Relaxed structures: PdAu2

Films of PdAu2 with (001) faces were cut to different thicknesses. Each has the bulk's composition, and bare surfaces. The in-plane lattice was held at the bulk's, and all atoms relaxed.

PdAu2 (Cmcm), relaxed in PBE (Quantum ESPRESSO):
{"group": "Cmcm", "cell": {"a": 4.072, "b": 12.224, "c": 4.096}, "sites": [["Au", "4c", 0, 0.0814, 0.25], ["Au", "4c", 0, 0.2499, 0.75], ["Pd", "4c", 0, 0.4173, 0.25]]}

The (001) surface of PdAu2 (Cmcm), 4.1 Å film, relaxed in PBE (Quantum ESPRESSO):
6
Lattice="6.4424 -0.0002 0 -1.2863 3.8628 0 0 0 15.0569" pbc="T T F"
Au 0.939 0.313 6.486
Au 2.25 2.895 6.496
Pd 4.811 1.602 6.597
Pd 0.346 2.261 8.46
Au 2.906 0.968 8.561
Au 4.217 3.55 8.571

The (001) surface of PdAu2 (Cmcm), 6.2 Å film, relaxed in PBE (Quantum ESPRESSO):
9
Lattice="6.4424 -0.0002 0 -1.2863 3.8628 0 0 0 17.1137" pbc="T T F"
Au 0.954 0.318 6.511
Au 2.247 2.894 6.507
Pd 4.834 1.61 6.577
Au 2.902 0.966 8.557
Pd 0.325 2.254 8.557
Au 4.216 3.55 8.557
Pd 4.834 1.61 10.536
Au 0.954 0.318 10.602
Au 2.247 2.894 10.607

The (001) surface of PdAu2 (Cmcm), 8.2 Å film, relaxed in PBE (Quantum ESPRESSO):
12
Lattice="6.4424 -0.0002 0 -1.2863 3.8628 0 0 0 19.1706" pbc="T T F"
Au 0.941 0.313 6.509
Au 2.235 2.89 6.517
Pd 4.818 1.604 6.589
Au 2.892 0.963 8.558
Pd 0.313 2.25 8.552
Au 4.208 3.547 8.564
Au 0.948 0.316 10.607
Pd 4.843 1.613 10.618
Au 2.264 2.9 10.613
Pd 0.339 2.258 12.582
Au 2.922 0.973 12.654
Au 4.215 3.549 12.662

The (001) surface of PdAu2 (Cmcm), 10.3 Å film, relaxed in PBE (Quantum ESPRESSO):
15
Lattice="6.4424 -0.0002 0 -1.2863 3.8628 0 0 0 21.2275" pbc="T T F"
Au 0.949 0.316 6.514
Au 2.245 2.893 6.515
Pd 4.827 1.607 6.588
Au 2.901 0.966 8.565
Pd 0.322 2.253 8.564
Au 4.217 3.55 8.566
Au 0.951 0.317 10.614
Pd 4.847 1.614 10.614
Au 2.264 2.9 10.614
Au 2.901 0.966 12.663
Pd 0.322 2.253 12.664
Au 4.217 3.55 12.661
Pd 4.827 1.607 14.64
Au 0.949 0.316 14.713
Au 2.245 2.893 14.712
